Computed properties of BaSrCuAg (F-43m)

BaSrCuAg was derived from BaSrPdAg (F-43m) by replacing Pd by Cu.

How was it computed?
Our DFT code relaxed the cell in r2SCAN, with our DFT code's soft PAW datasets, plane waves to 500 eV, Gaussian smearing of 0.1 eV. A copy was also relaxed with the hybrid HSE06 (our DFT code).

Computing times, on virtual CPUs of a shared AMD EPYC server
Method | k-points | One run
r2SCAN (our DFT code) | 9×9×9 | 40 s on 1 CPU
MS2 (VASP) | 9×9×9 | not given
MS-PBEl (VASP) | 9×9×9 | not given
HSE06 (our DFT code) | 7×7×7 | 35 s on 4 CPUs
HISS (our DFT code) | 7×7×7 | 40 s on 4 CPUs
One run is the wall time to compute the 4-atom cell from scratch, at fixed geometry with those k-points, plus any analysis of its bands, orbitals and charges, which differs between methods.

The plasma energy is the unscreened one, from the bands' slopes on the Fermi surface, which was sampled on a fine grid of its own, and not on the k-mesh. It is not the plasmon's energy, which is shifted by transitions between bands. Among metals that have been measured, Drude fits to optical data mostly come within 10% of such values for simple and noble metals. They are up to about 40% lower for transition metals and their compounds, and lower still for strongly correlated ones. The resistivity is only the part that phonons cause in a perfect, ordered crystal, by the Boltzmann equation with harmonic phonons and no thermal expansion. In tests, half of 74 compounds measured 1.1 to 2 times r2SCAN's value, or 1.2 to 2.1 times PBEsol's, in part from their defects. A quarter measured more, carbides often several times as much, and a few about a third less than was computed. HSE06 tends to make a metal's bands too wide and its moments too large, so a GGA is often nearer to measurement.

What does the calculation predict?
Formation energy (eV/atom): r2SCAN gives −0.050, HSE06 gives −0.073
Volume per atom (Å³): r2SCAN gives 30.28, HSE06 gives 31.64
Resistivity from phonons at 300 K (mean over directions), in μΩ cm: r2SCAN gives 30.8
Drude plasma energy (mean over directions), in eV: r2SCAN gives 4.33

It has no band gap in r2SCAN. It has none in HSE06 or HISS either. LDA in the program Quantum ESPRESSO disagrees on the volume per atom, giving 27.08 Å³. Local-orbital WC in the program SIESTA disagrees on the volume per atom, giving 27.56 Å³.

What is known of its stability?
At 0 K, r2SCAN finds no imaginary vibration in a supercell of 32 atoms.

Where are the atoms?
The crystal is cubic (F-43m). Its primitive cell in fractional coordinates:
a, b, c = 5.553, 5.553, 5.553 Å; α, β, γ = 60°, 60°, 60°
Sr 0.5 0.5 0.5
Cu 0.75 0.75 0.75
Ag 0.25 0.25 0.25
Ba 0 0 0